Relaxed structures: Mg2Zn2SSe3

In Mg2Zn2SSe3, one S atom in 4 was replaced by N or P. All runs used one cell of 32 atoms, in which the atoms and the lattice relaxed.

Mg2Zn2SSe3 (P3m1), relaxed in r2SCAN (VASP):
{"group": "P3m1", "cell": {"a": 4.054, "c": 13.258}, "sites": [["Mg", "1a", 0, 0, 0.7484], ["Mg", "1c", "2/3", "1/3", 0.0136], ["S", "1a", 0, 0, 0.0695], ["Se", "1a", 0, 0, 0.5536], ["Se", "1c", "2/3", "1/3", 0.3069], ["Se", "1c", "2/3", "1/3", 0.8194], ["Zn", "1a", 0, 0, 0.246], ["Zn", "1c", "2/3", "1/3", 0.4927]]}

N substituting for S in Mg2Zn2SSe3 (P3m1), 1 in 4, relaxed in r2SCAN (VASP):
{"group": "P3m1", "cell": {"a": 8.0, "c": 13.195}, "sites": [["Mg", "1a", 0, 0, 0.2507], ["Mg", "1b", "1/3", "2/3", 0.984], ["Mg", "3d", 0.2853, 0.1426, 0.9756], ["Mg", "3d", 0.5018, 0.0036, 0.2467], ["N", "1a", 0, 0, 0.9325], ["S", "3d", 0.5023, 0.0046, 0.9327], ["Se", "1a", 0, 0, 0.4465], ["Se", "1b", "1/3", "2/3", 0.1797], ["Se", "1b", "1/3", "2/3", 0.6916], ["Se", "3d", 0.3272, 0.1636, 0.6963], ["Se", "3d", 0.3299, 0.1649, 0.1739], ["Se", "3d", 0.501, 0.0021, 0.4448], ["Zn", "1a", 0, 0, 0.7875], ["Zn", "1b", "1/3", "2/3", 0.5064], ["Zn", "3d", 0.3326, 0.1663, 0.511], ["Zn", "3d", 0.5002, 0.0005, 0.7593]]}

N substituting for S in Mg2Zn2SSe3 (P3m1), 1 in 4, relaxed in PBEsol (Quantum ESPRESSO):
{"group": "P3m1", "cell": {"a": 7.955, "c": 13.159}, "sites": [["Mg", "1a", 0, 0, 0.2517], ["Mg", "1b", "1/3", "2/3", 0.9824], ["Mg", "3d", 0.285, 0.1425, 0.9739], ["Mg", "3d", 0.5019, 0.0038, 0.2481], ["N", "1a", 0, 0, 0.9306], ["S", "3d", 0.503, 0.0061, 0.9324], ["Se", "1a", 0, 0, 0.4478], ["Se", "1b", "1/3", "2/3", 0.1786], ["Se", "1b", "1/3", "2/3", 0.6923], ["Se", "3d", 0.3269, 0.1634, 0.6965], ["Se", "3d", 0.3301, 0.165, 0.1725], ["Se", "3d", 0.501, 0.002, 0.4462], ["Zn", "1a", 0, 0, 0.7859], ["Zn", "1b", "1/3", "2/3", 0.5076], ["Zn", "3d", 0.3326, 0.1663, 0.512], ["Zn", "3d", 0.5004, 0.0008, 0.7595]]}

P substituting for S in Mg2Zn2SSe3 (P3m1), 1 in 4, spin-polarized, relaxed in r2SCAN (VASP):
{"group": "P3m1", "cell": {"a": 8.102, "c": 13.359}, "sites": [["Mg", "1a", 0, 0, 0.2502], ["Mg", "1b", "1/3", "2/3", 0.985], ["Mg", "3d", 0.0024, 0.5012, 0.253], ["Mg", "3d", 0.3384, 0.1692, 0.9904], ["P", "1a", 0, 0, 0.928], ["S", "3d", 0.5003, 0.0006, 0.9287], ["Se", "1a", 0, 0, 0.4445], ["Se", "1b", "1/3", "2/3", 0.1786], ["Se", "1b", "1/3", "2/3", 0.6937], ["Se", "3d", 0.0015, 0.5007, 0.4462], ["Se", "3d", 0.3339, 0.167, 0.69], ["Se", "3d", 0.3359, 0.1679, 0.1829], ["Zn", "1a", 0, 0, 0.7582], ["Zn", "1b", "1/3", "2/3", 0.5095], ["Zn", "3d", 0.3333, 0.1666, 0.5063], ["Zn", "3d", 0.5011, 0.0023, 0.7533]]}

P substituting for S in Mg2Zn2SSe3 (P3m1), 1 in 4, spin-polarized, relaxed in PBEsol (Quantum ESPRESSO):
{"group": "P3m1", "cell": {"a": 8.058, "c": 13.321}, "sites": [["Mg", "1a", 0, 0, 0.2511], ["Mg", "1b", "1/3", "2/3", 0.9837], ["Mg", "3d", 0.0028, 0.5014, 0.254], ["Mg", "3d", 0.3375, 0.1687, 0.9895], ["P", "1a", 0, 0, 0.927], ["S", "3d", 0.5003, 0.0007, 0.9273], ["Se", "1a", 0, 0, 0.446], ["Se", "1b", "1/3", "2/3", 0.1775], ["Se", "1b", "1/3", "2/3", 0.6937], ["Se", "3d", 0.0015, 0.5008, 0.4476], ["Se", "3d", 0.3339, 0.167, 0.6901], ["Se", "3d", 0.3361, 0.168, 0.1823], ["Zn", "1a", 0, 0, 0.7576], ["Zn", "1b", "1/3", "2/3", 0.51], ["Zn", "3d", 0.3334, 0.1667, 0.507], ["Zn", "3d", 0.501, 0.002, 0.7532]]}
